Crystal record: LuCuSSe (I41md)

This crystal was modelled from LuAgSSe (I41md; itself made from LuAgS2 by substitution) by replacing Ag by Cu.

How was it computed?
Structure relaxed by r2SCAN in our DFT code. Relaxed separately: PBE (our DFT code) and the machine-learned potential PET-MAD-S 1.6.

Computing times, on virtual CPUs of a shared Intel Xeon (Granite Rapids) server
Method | k-points | One run
r2SCAN (our DFT code) | 7×7×7 | 2.2 min on 2 CPUs
r2SCAN (VASP) | 7×7×7 | not given
PBE (our DFT code) | 7×7×7 | 3 min on 1 CPU
PET-MAD-S 1.6 | n/a | 1 s on 1 CPU
One run is the wall time to compute the 8-atom cell from scratch, at fixed geometry with those k-points, plus any analysis of its bands, orbitals and charges, which differs between methods.

A machine-learned potential finds that this structure, once disturbed, distorts and gains at least 94 meV per atom. The formation energy's elemental references include the S8 molecule. In r2SCAN, the conduction edge lies off the points of symmetry and was only roughly located, which at times puts the electron mass 10% or more off.

Where are the atoms?
The crystal is tetragonal (I41md). Its primitive cell in extended XYZ format, in Å:
8
Lattice="0 -5.3581 0 -5.3581 0 0 2.679 -2.679 -5.6834" pbc="T T T"
S -2.679 -2.679 -5.637
S -2.679 -5.358 -2.795
Se 0 -5.358 -5.438
Se 0 -2.679 -2.597
Cu -2.679 -2.679 -3.36
Cu -2.679 -5.358 -0.518
Lu 0 -5.358 -2.615
Lu -2.679 -5.358 -5.456

What is known of its stability?
At 0 K, PET-MAD-S 1.6 finds it unstable, with imaginary vibration at the zone centre (down to 108i cm⁻¹).

What does the calculation predict?
Property | Method and value
Band gap (eV) | r2SCAN gives 1.26, PBE gives 0.90
Formation energy (eV/atom) | r2SCAN gives −1.327, PBE gives −1.103, PET-MAD-S 1.6 gives −1.338
Volume per atom (Å³) | r2SCAN gives 20.40, PBE gives 20.78, PET-MAD-S 1.6 gives 20.14
Harmonic-mean electron mass (m_e) | r2SCAN gives 0.923, PBE gives 0.203
Harmonic-mean hole mass (m_e) | r2SCAN gives 0.73, PBE gives 0.72

In r2SCAN the gap is indirect; the valence edge is mainly Cu d and S p.